Relaxed structures: Nb5Rh

In Nb5Rh, a fraction x of the Rh atoms was replaced by Co. Every composition used one cell of 12 atoms with 2 of these sites, and the atoms and the lattice relaxed.

Nb5Rh (P2/m), relaxed in HISS:
{"group": "P2/m", "cell": {"a": 4.57, "b": 3.248, "c": 7.22, "beta": 108.4}, "sites": [["Nb", "1a", 0, 0, 0], ["Nb", "2m", 0.3362, 0, 0.672], ["Nb", "2n", 0.1642, 0.5, 0.3285], ["Rh", "1e", 0.5, 0.5, 0]]}

Nb10CoRh (C2/m), relaxed in HISS:
{"group": "C2/m", "cell": {"a": 9.083, "b": 6.466, "c": 7.199, "beta": 108.36}, "sites": [["Co", "2a", 0, 0, 0], ["Nb", "4e", 0.25, 0.25, 0], ["Nb", "4i", 0.1677, 0, 0.6728], ["Nb", "4i", 0.1691, 0.5, 0.6733], ["Nb", "8j", 0.081, 0.2482, 0.3245], ["Rh", "2b", 0, 0.5, 0]]}

Nb10CoRh (C2/m), relaxed in HSE06:
{"group": "C2/m", "cell": {"a": 9.096, "b": 6.474, "c": 7.183, "beta": 108.4}, "sites": [["Co", "2a", 0, 0, 0], ["Nb", "4e", 0.25, 0.25, 0], ["Nb", "4i", 0.1679, 0, 0.6734], ["Nb", "4i", 0.169, 0.5, 0.6732], ["Nb", "8j", 0.0811, 0.2481, 0.3251], ["Rh", "2b", 0, 0.5, 0]]}

Nb5Co (P2/m), relaxed in r2SCAN:
{"group": "P2/m", "cell": {"a": 4.556, "b": 3.254, "c": 7.108, "beta": 108.66}, "sites": [["Co", "1e", 0.5, 0.5, 0], ["Nb", "1a", 0, 0, 0], ["Nb", "2m", 0.3405, 0, 0.6805], ["Nb", "2n", 0.1632, 0.5, 0.3267]]}

Nb5Co (P2/m), relaxed in PBEsol:
{"group": "P2/m", "cell": {"a": 4.521, "b": 3.229, "c": 7.041, "beta": 108.69}, "sites": [["Co", "1e", 0.5, 0.5, 0], ["Nb", "1a", 0, 0, 0], ["Nb", "2m", 0.3402, 0, 0.6799], ["Nb", "2n", 0.1633, 0.5, 0.327]]}

Nb5Co (P2/m), relaxed in HISS:
{"group": "P2/m", "cell": {"a": 4.514, "b": 3.232, "c": 7.141, "beta": 108.39}, "sites": [["Co", "1e", 0.5, 0.5, 0], ["Nb", "1a", 0, 0, 0], ["Nb", "2m", 0.3405, 0, 0.6813], ["Nb", "2n", 0.1633, 0.5, 0.3262]]}
